Relaxed structures: MgAl2GeO6

Biaxial strain was applied to MgAl2GeO6 in the (0001) plane. Positive strain is tensile. Indices refer to the conventional cell of the ordered crystal (P-3m1). The atoms and the rest of the lattice relaxed, so that the only stress is the imposed one.

MgAl2GeO6 (P-3m1), relaxed in HSE06+D3 (VASP):
{"group": "P-3m1", "cell": {"a": 2.949, "c": 13.983}, "sites": [["Al", "2d", "1/3", "2/3", 0.2987], ["Ge", "1a", 0, 0, 0], ["Mg", "1b", 0, 0, 0.5], ["O", "2c", 0, 0, 0.2562], ["O", "2d", "1/3", "2/3", 0.0653], ["O", "2d", "1/3", "2/3", 0.4192]]}

MgAl2GeO6 (P-3m1), relaxed in LDA (GPAW):
{"group": "P-3m1", "cell": {"a": 2.951, "c": 13.541}, "sites": [["Al", "2d", "1/3", "2/3", 0.2928], ["Ge", "1a", 0, 0, 0], ["Mg", "1b", 0, 0, 0.5], ["O", "2c", 0, 0, 0.2488], ["O", "2d", "1/3", "2/3", 0.0681], ["O", "2d", "1/3", "2/3", 0.4177]]}

MgAl2GeO6 (P-3m1), -0.8% biaxial strain in the (0001) plane, relaxed in HSE06+D3 (VASP):
{"group": "P-3m1", "cell": {"a": 2.925, "c": 14.081}, "sites": [["Al", "2d", "1/3", "2/3", 0.2998], ["Ge", "1a", 0, 0, 0], ["Mg", "1b", 0, 0, 0.5], ["O", "2c", 0, 0, 0.2568], ["O", "2d", "1/3", "2/3", 0.0655], ["O", "2d", "1/3", "2/3", 0.4194]]}

MgAl2GeO6 (P-3m1), -0.8% biaxial strain in the (0001) plane, relaxed in rev-vdW-DF2 (VASP):
{"group": "P-3m1", "cell": {"a": 2.962, "c": 13.918}, "sites": [["Al", "2d", "1/3", "2/3", 0.296], ["Ge", "1a", 0, 0, 0], ["Mg", "1b", 0, 0, 0.5], ["O", "2c", 0, 0, 0.2526], ["O", "2d", "1/3", "2/3", 0.0679], ["O", "2d", "1/3", "2/3", 0.4183]]}

MgAl2GeO6 (P-3m1), -0.8% biaxial strain in the (0001) plane, relaxed in r2SCAN+D3(BJ) (VASP):
{"group": "P-3m1", "cell": {"a": 2.931, "c": 13.786}, "sites": [["Al", "2d", "1/3", "2/3", 0.2957], ["Ge", "1a", 0, 0, 0], ["Mg", "1b", 0, 0, 0.5], ["O", "2c", 0, 0, 0.2522], ["O", "2d", "1/3", "2/3", 0.0675], ["O", "2d", "1/3", "2/3", 0.418]]}

MgAl2GeO6 (P-3m1), -0.8% biaxial strain in the (0001) plane, relaxed in LDA (GPAW):
{"group": "P-3m1", "cell": {"a": 2.927, "c": 13.658}, "sites": [["Al", "2d", "1/3", "2/3", 0.2942], ["Ge", "1a", 0, 0, 0], ["Mg", "1b", 0, 0, 0.5], ["O", "2c", 0, 0, 0.2496], ["O", "2d", "1/3", "2/3", 0.0682], ["O", "2d", "1/3", "2/3", 0.418]]}

MgAl2GeO6 (P-3m1), -1.6% biaxial strain in the (0001) plane, relaxed in HSE06+D3 (VASP):
{"group": "P-3m1", "cell": {"a": 2.901, "c": 14.165}, "sites": [["Al", "2d", "1/3", "2/3", 0.3006], ["Ge", "1a", 0, 0, 0], ["Mg", "1b", 0, 0, 0.5], ["O", "2c", 0, 0, 0.2571], ["O", "2d", "1/3", "2/3", 0.0657], ["O", "2d", "1/3", "2/3", 0.4194]]}

MgAl2GeO6 (P-3m1), -1.6% biaxial strain in the (0001) plane, relaxed in rev-vdW-DF2 (VASP):
{"group": "P-3m1", "cell": {"a": 2.939, "c": 14.014}, "sites": [["Al", "2d", "1/3", "2/3", 0.2971], ["Ge", "1a", 0, 0, 0], ["Mg", "1b", 0, 0, 0.5], ["O", "2c", 0, 0, 0.2531], ["O", "2d", "1/3", "2/3", 0.068], ["O", "2d", "1/3", "2/3", 0.4184]]}

MgAl2GeO6 (P-3m1), -1.6% biaxial strain in the (0001) plane, relaxed in r2SCAN+D3(BJ) (VASP):
{"group": "P-3m1", "cell": {"a": 2.907, "c": 13.862}, "sites": [["Al", "2d", "1/3", "2/3", 0.2964], ["Ge", "1a", 0, 0, 0], ["Mg", "1b", 0, 0, 0.5], ["O", "2c", 0, 0, 0.2524], ["O", "2d", "1/3", "2/3", 0.0678], ["O", "2d", "1/3", "2/3", 0.418]]}

MgAl2GeO6 (P-3m1), -1.6% biaxial strain in the (0001) plane, relaxed in LDA (GPAW):
{"group": "P-3m1", "cell": {"a": 2.904, "c": 13.772}, "sites": [["Al", "2d", "1/3", "2/3", 0.2955], ["Ge", "1a", 0, 0, 0], ["Mg", "1b", 0, 0, 0.5], ["O", "2c", 0, 0, 0.2504], ["O", "2d", "1/3", "2/3", 0.0683], ["O", "2d", "1/3", "2/3", 0.4182]]}

MgAl2GeO6 (P-3m1), -2.4% biaxial strain in the (0001) plane, relaxed in HSE06+D3 (VASP):
{"group": "P-3m1", "cell": {"a": 2.878, "c": 14.241}, "sites": [["Al", "2d", "1/3", "2/3", 0.3014], ["Ge", "1a", 0, 0, 0], ["Mg", "1b", 0, 0, 0.5], ["O", "2c", 0, 0, 0.2573], ["O", "2d", "1/3", "2/3", 0.0659], ["O", "2d", "1/3", "2/3", 0.4194]]}

MgAl2GeO6 (P-3m1), -2.4% biaxial strain in the (0001) plane, relaxed in rev-vdW-DF2 (VASP):
{"group": "P-3m1", "cell": {"a": 2.915, "c": 14.105}, "sites": [["Al", "2d", "1/3", "2/3", 0.2981], ["Ge", "1a", 0, 0, 0], ["Mg", "1b", 0, 0, 0.5], ["O", "2c", 0, 0, 0.2535], ["O", "2d", "1/3", "2/3", 0.0682], ["O", "2d", "1/3", "2/3", 0.4185]]}

MgAl2GeO6 (P-3m1), -2.4% biaxial strain in the (0001) plane, relaxed in r2SCAN+D3(BJ) (VASP):
{"group": "P-3m1", "cell": {"a": 2.884, "c": 13.937}, "sites": [["Al", "2d", "1/3", "2/3", 0.2972], ["Ge", "1a", 0, 0, 0], ["Mg", "1b", 0, 0, 0.5], ["O", "2c", 0, 0, 0.2526], ["O", "2d", "1/3", "2/3", 0.068], ["O", "2d", "1/3", "2/3", 0.418]]}

MgAl2GeO6 (P-3m1), -2.4% biaxial strain in the (0001) plane, relaxed in LDA (GPAW):
{"group": "P-3m1", "cell": {"a": 2.88, "c": 13.88}, "sites": [["Al", "2d", "1/3", "2/3", 0.2967], ["Ge", "1a", 0, 0, 0], ["Mg", "1b", 0, 0, 0.5], ["O", "2c", 0, 0, 0.2511], ["O", "2d", "1/3", "2/3", 0.0685], ["O", "2d", "1/3", "2/3", 0.4184]]}

MgAl2GeO6 (P-3m1), -2.4% biaxial strain in the (0001) plane, other dimensions held, relaxed in HSE06+D3 (VASP):
{"group": "P-3m1", "cell": {"a": 2.878, "c": 13.989}, "sites": [["Al", "2d", "1/3", "2/3", 0.2982], ["Ge", "1a", 0, 0, 0], ["Mg", "1b", 0, 0, 0.5], ["O", "2c", 0, 0, 0.2536], ["O", "2d", "1/3", "2/3", 0.0669], ["O", "2d", "1/3", "2/3", 0.4183]]}

MgAl2GeO6 (P-3m1), -2.4% biaxial strain in the (0001) plane, other dimensions held, relaxed in rev-vdW-DF2 (VASP):
{"group": "P-3m1", "cell": {"a": 2.915, "c": 13.819}, "sites": [["Al", "2d", "1/3", "2/3", 0.2944], ["Ge", "1a", 0, 0, 0], ["Mg", "1b", 0, 0, 0.5], ["O", "2c", 0, 0, 0.2492], ["O", "2d", "1/3", "2/3", 0.0693], ["O", "2d", "1/3", "2/3", 0.4172]]}

MgAl2GeO6 (P-3m1), -2.4% biaxial strain in the (0001) plane, other dimensions held, relaxed in r2SCAN+D3(BJ) (VASP):
{"group": "P-3m1", "cell": {"a": 2.884, "c": 13.705}, "sites": [["Al", "2d", "1/3", "2/3", 0.2943], ["Ge", "1a", 0, 0, 0], ["Mg", "1b", 0, 0, 0.5], ["O", "2c", 0, 0, 0.2492], ["O", "2d", "1/3", "2/3", 0.0689], ["O", "2d", "1/3", "2/3", 0.417]]}

MgAl2GeO6 (P-3m1), -2.4% biaxial strain in the (0001) plane, other dimensions held, relaxed in LDA (GPAW):
{"group": "P-3m1", "cell": {"a": 2.88, "c": 13.54}, "sites": [["Al", "2d", "1/3", "2/3", 0.2923], ["Ge", "1a", 0, 0, 0], ["Mg", "1b", 0, 0, 0.5], ["O", "2c", 0, 0, 0.2459], ["O", "2d", "1/3", "2/3", 0.0699], ["O", "2d", "1/3", "2/3", 0.4168]]}
